Relaxed structures: ZrSiO4

Hydrostatic pressure was applied to ZrSiO4. The atoms and the lattice relaxed at each pressure.

ZrSiO4 (R-3m), at 2 GPa, relaxed in PBE (VASP):
{"group": "R-3m", "cell": {"a": 5.494, "c": 30.865}, "sites": [["O", "6c", 0, 0, 0.2348], ["O", "9d", 0, 0.5, 0.5], ["O", "9e", 0, 0.5, 0], ["Si", "6c", 0, 0, 0.1824], ["Zr", "6c", 0, 0, 0.2994]]}

ZrSiO4 (R-3m), at 4 GPa, relaxed in PBE (VASP):
{"group": "R-3m", "cell": {"a": 5.445, "c": 30.813}, "sites": [["O", "6c", 0, 0, 0.2347], ["O", "9d", 0, 0.5, 0.5], ["O", "9e", 0, 0.5, 0], ["Si", "6c", 0, 0, 0.1824], ["Zr", "6c", 0, 0, 0.2991]]}

ZrSiO4 (R-3m), at 6 GPa, relaxed in PBE (VASP):
{"group": "R-3m", "cell": {"a": 5.398, "c": 30.771}, "sites": [["O", "6c", 0, 0, 0.2347], ["O", "9d", 0, 0.5, 0.5], ["O", "9e", 0, 0.5, 0], ["Si", "6c", 0, 0, 0.1825], ["Zr", "6c", 0, 0, 0.2987]]}
